Relaxed structures: Cu3NbS4

One point defect at a time was put into Cu3NbS4: Nb vacancy; Nb-on-Cu antisite. The perfect cell has 32 atoms. Its lattice was held, and the atoms relaxed.

A neutral Nb vacancy in Cu3NbS4 (P-43m), 32-atom cell, spin-polarized, relaxed in PBEsol:
{"group": "I-43m", "cell": {"a": 10.843}, "sites": [["Cu", "12d", 0, 0.25, 0.5], ["Cu", "12e", 0, 0, 0.2357], ["Nb", "6b", 0, 0, 0.5], ["S", "8c", 0.115, 0.115, 0.885], ["S", "24g", 0.1217, 0.1217, 0.3759]]}
